Hf2CoNi3Si4 (P-4m2)

The starting structure is that of HfNi2Si2 (I4/mmm), with 1/4 of the Ni replaced by Co in one ordered arrangement.

Method
PBE: plane-wave DFT (Quantum ESPRESSO), gave the structure
PET-OMat-S: machine-learned potential, relaxed for itself
r2SCAN: meta-GGA DFT (VASP), at the PBE geometry
PBEsol: plane-wave DFT (VASP), relaxed for itself

Computing times, on virtual CPUs of a shared server
Method | k-points | One run
PBE (Quantum ESPRESSO) | 8×8×3 | 3.6 min on 8 CPUs
PBEsol (VASP) | 8×8×3 | not given
r2SCAN (VASP) | 8×8×3 | not given
PET-OMat-S | n/a | under 1 s on 1 CPU
One run is the wall time to compute the 10-atom cell from scratch, at fixed geometry with those k-points, plus any analysis of its bands, orbitals and charges, which differs between methods.

The density of states is a broadened average over interpolated bands, and can be 20% or more from the value at the Fermi level itself. Bulk Hf2CoNi3Si4 was computed with parallel spins. At its relaxed geometry under PBE, one antiparallel start ends within 15 meV per magnetic atom, so the true order is left open.

Structure
data_Hf2CoNi3Si4
_symmetry_space_group_name_H-M 'P-4m2'
_symmetry_Int_Tables_number 115
_cell_length_a 3.743
_cell_length_b 3.743
_cell_length_c 9.699
_cell_angle_alpha 90
_cell_angle_beta 90
_cell_angle_gamma 90
loop_
_atom_site_label
_atom_site_fract_x
_atom_site_fract_y
_atom_site_fract_z
Si1 0.5 0 0.1314
Si2 0.5 0 0.3693
Co1 0.5 0.5 0.5
Ni1 0.5 0.5 0
Ni2 0 0 0
Ni3 0 0 0.5
Hf1 0 0.5 0.2516

Stability
At 0 K, PET-OMat-S finds no imaginary vibration in a supercell of 40 atoms.

Properties
Property | PBE | PET-OMat-S | r2SCAN | PBEsol
Formation energy (eV/atom) | −0.736 | −0.746 | n/a | −0.826
Spin moment per atom (μB) | 0.06 | n/a | 0.11 | 0.03
Volume per atom (Å³) | 13.59 | 13.48 | n/a | 13.16
Bulk modulus (GPa) | n/a | 176 | n/a | n/a
Density of states at E_F (states/eV per atom) | 0.59 | n/a | 0.47 | 0.63

It has no band gap in PBE.